Ta5Ti2C6Si (R3m)

Ta5Ti2C6Si was derived from Ta5V2C6Si (R3m; itself made from TaC by substitution) by replacing V by Ti.

Our DFT code relaxed the cell in r2SCAN, with our DFT code's soft PAW datasets, plane waves to 500 eV, Gaussian smearing of 0.1 eV. A copy was also relaxed with the machine-learned potential SevenNet-l3i5.

Computing times, on virtual CPUs of a shared Intel Xeon (Granite Rapids) server
Method | k-points | One run
r2SCAN (our DFT code) | 12×12×12 | 2.7 min on 8 CPUs
r2SCAN (VASP) | 12×12×12 | not given
SCAN (VASP) | 12×12×12 | not given
SevenNet-l3i5 | n/a | under 1 s on 1 CPU
One run is the wall time to compute the 14-atom cell from scratch, at fixed geometry with those k-points, plus any analysis of its bands, orbitals and charges, which differs between methods.

A machine-learned potential finds that this structure, once disturbed, distorts and gains at least 5 meV per atom. The formation energy's elemental references include diamond-cubic C. The density of states is a broadened average over interpolated bands, and can be 20% or more from the value at the Fermi level itself.

data_Ta5Ti2C6Si
_symmetry_space_group_name_H-M 'R3m'
_symmetry_Int_Tables_number 160
_cell_length_a 3.136
_cell_length_b 3.136
_cell_length_c 57.829
_cell_angle_alpha 90
_cell_angle_beta 90
_cell_angle_gamma 120
loop_
_atom_site_label
_atom_site_fract_x
_atom_site_fract_y
_atom_site_fract_z
C1 0 0 0.9207
C2 0 0 0.2102
C3 0 0 0.4992
C4 0 0 0.7878
C5 0 0 0.0764
C6 0 0 0.3648
Si1 0 0 0.6416
Ti1 0 0 0.2721
Ti2 0 0 0.5646
Ta1 0 0 0.0111
Ta2 0 0 0.8554
Ta3 0 0 0.1431
Ta4 0 0 0.4326
Ta5 0 0 0.7204

At 0 K, SevenNet-l3i5 finds no imaginary vibration in a supercell of 56 atoms.

Property | Method and value
Formation energy (eV/atom) | r2SCAN gives −0.759, SevenNet-l3i5 gives −0.703
Volume per atom (Å³) | r2SCAN gives 11.73, SevenNet-l3i5 gives 11.79
Bulk modulus (GPa) | SevenNet-l3i5 gives 242
Density of states within 0.4 eV of E_F (states/eV per atom) | r2SCAN gives 0.39

It has no band gap in r2SCAN, and the states at the Fermi level are mainly Ta d and Ti d.